Magnetic moments of V6Ni16P7 (Fm-3m)

The starting structure is that of Mn6Ni16As7 (Fm-3m), with Mn replaced by V, and As replaced by P.

Method
VASP relaxed the atoms and the lattice in PBE, with PBE PAW potentials (P, V_pv, Ni_pv), a 520 eV cutoff, Gaussian smearing of 0.1 eV and 4×4×4 k-points along the computed cell's own vectors. The spins are collinear and spin–orbit coupling is left out, so no moment has an orbital part. An atom's moment is the part within a sphere round it, so the atoms' moments needn't add up to the cell's. In a test, such moments on V to Ni lay typically 0.2 to 0.4 μB from measured ordered moments. In a test, a search of spin orders like the one below ended with antiparallel spins for three in four known antiferromagnets, and with parallel ones for seven in eight ferromagnets.

Computing times, on virtual CPUs of a shared Intel Xeon server
Method | k-points | Work | Runs | Total CPU time
PBE (VASP) | 4×4×4 | 1 cell of 29 atoms, relaxed | 4 | 19 h
A total includes any relaxation, mostly from another method's geometry, and further runs for band edges, spin states, other properties or references, whose cells and meshes can differ.

The PBE formation energy is against the pure elements, each relaxed by the same method, and has no fitted corrections. In a test on known compounds, such values lay typically 0.05 eV per atom from measured enthalpies, and over 0.18 in one case of ten. It doesn't show whether the crystal is stable against other compounds.

Structure
The crystal is cubic, Fm-3m (No. 225), with a = 10.938 Å. These and the sites are of the conventional cell, and the computed one has 29 atoms.

Element | Site | Position | Spin moment in PBE (μB)
P | 24d | 0, 1/4, 1/4 | −0.02
P | 4b | 0, 0, 1/2 | 0.00
V | 24e | 0, 0, 0.1829 | 1.08
Ni | 32f | 0.1159, 0.1159, 0.3841 | 0.04
Ni | 32f | 0.1659, 0.1659, 0.1659 | 0.20

Results
Property | Method and value
Net spin moment of the 29-atom cell | PBE gives 8.92 μB
Formation energy | PBE gives −0.471 eV/atom
Volume | PBE gives 11.28 Å³ per atom

In PBE the state given has parallel spins, and no gap or one of under 0.1 eV. Its spins started with sizes of 2.5 μB on V and 1.5 μB on Ni. The crystal was first relaxed from a start with parallel spins, and two other patterns of signs were then tried at that geometry. The first state is the one given. The nearest other had antiparallel spins that cancel, and lay 46 meV per atom of V above it. An order that wasn't tried may lie lower. The relaxation kept the symmetry of the atoms and their starting spins. Any distortions of under 0.02 Å were then averaged out.